Relaxed structures: NaScTi2O6

In NaScTi2O6, every Ti atom was replaced by Zr, Sn or Hf. Each began in the structure of NaScTi2O6, and the atoms and the lattice relaxed within its symmetry.

NaScHf2O6 (I-42m), held on the lattice of NaScTi2O6, relaxed in PBE (VASP):
{"group": "I-42m", "cell": {"a": 5.292, "c": 7.775}, "sites": [["Hf", "4d", 0, 0.5, 0.25], ["Na", "2a", 0, 0, 0], ["O", "4c", 0, 0.5, 0], ["O", "8i", 0.1612, 0.1612, 0.7156], ["Sc", "2b", 0, 0, 0.5]]}
